Relaxed structures: RbAuS

The outermost plane of Au on both faces of a (100) film of RbAuS was replaced by In, Hg or Tl. The film has 18 atoms in its cell. They relaxed, at the in-plane lattice that an earlier step gave it.

A (100) film of RbAuS, about 10 Å thick, relaxed in PBEsol (GPAW) (doubtful):
18
Lattice="6.5924 0 0 0 8.1282 0 0 0 19.5815" pbc="T T F"
S 1.648 2.419 6.491
Au 0 4.064 6.486
Au 3.296 4.064 6.486
S 4.944 5.709 6.491
Rb 4.944 1.1 6.58
Rb 1.648 7.028 6.58
Au 0 0 9.791
Au 3.296 0 9.791
S 4.944 1.631 9.791
Rb 1.648 3.047 9.791
Rb 4.944 5.081 9.791
S 1.648 6.497 9.791
Rb 4.944 1.1 13.002
Rb 1.648 7.028 13.002
S 1.648 2.419 13.09
Au 0 4.064 13.095
Au 3.296 4.064 13.095
S 4.944 5.709 13.09

A (100) film of RbAuS, about 10 Å thick, with In for the outermost Au, relaxed in PBEsol (GPAW):
18
Lattice="6.5924 0 0 0 8.1282 0 0 0 19.6026" pbc="T T F"
S 1.648 2.393 5.603
S 4.944 5.735 5.603
Rb 4.944 0.903 6.151
Rb 1.648 7.226 6.151
In 0 4.064 6.893
In 3.296 4.064 6.893
Au 0 0 9.801
Au 3.296 0 9.801
S 4.944 1.618 9.801
Rb 1.648 2.898 9.801
Rb 4.944 5.23 9.801
S 1.648 6.51 9.801
In 0 4.064 12.71
In 3.296 4.064 12.71
Rb 4.944 0.903 13.451
Rb 1.648 7.226 13.451
S 1.648 2.393 14
S 4.944 5.735 14

A (100) film of RbAuS, about 10 Å thick, with Hg for the outermost Au, relaxed in PBEsol (GPAW) (doubtful):
18
Lattice="6.5924 0 0 0 8.1282 0 0 0 19.6026" pbc="T T F"
Hg 0 4.064 5.459
Hg 3.296 4.064 5.459
Rb 4.944 1.047 6.605
S 1.648 2.287 6.569
S 4.944 5.841 6.569
Rb 1.648 7.081 6.605
Au 0 0 9.801
Au 3.296 0 9.801
S 4.944 1.646 9.801
Rb 1.648 3.01 9.801
Rb 4.944 5.118 9.801
S 1.648 6.482 9.801
Rb 4.944 1.047 12.998
S 1.648 2.287 13.033
S 4.944 5.841 13.033
Rb 1.648 7.081 12.998
Hg 0 4.064 14.144
Hg 3.296 4.064 14.144

A (100) film of RbAuS, about 10 Å thick, with Tl for the outermost Au, relaxed in PBEsol (GPAW):
18
Lattice="6.5924 0 0 0 8.1282 0 0 0 19.6026" pbc="T T F"
S 1.648 2.312 5.655
S 4.944 5.817 5.655
Rb 4.944 0.973 5.915
Rb 1.648 7.156 5.915
Tl 0 4.064 7.028
Tl 3.296 4.064 7.028
Au 0 0 9.801
Au 3.296 0 9.801
S 4.944 1.63 9.801
Rb 1.648 2.79 9.801
Rb 4.944 5.338 9.801
S 1.648 6.498 9.801
Tl 0 4.064 12.575
Tl 3.296 4.064 12.575
Rb 4.944 0.973 13.687
Rb 1.648 7.156 13.687
S 1.648 2.312 13.948
S 4.944 5.817 13.948
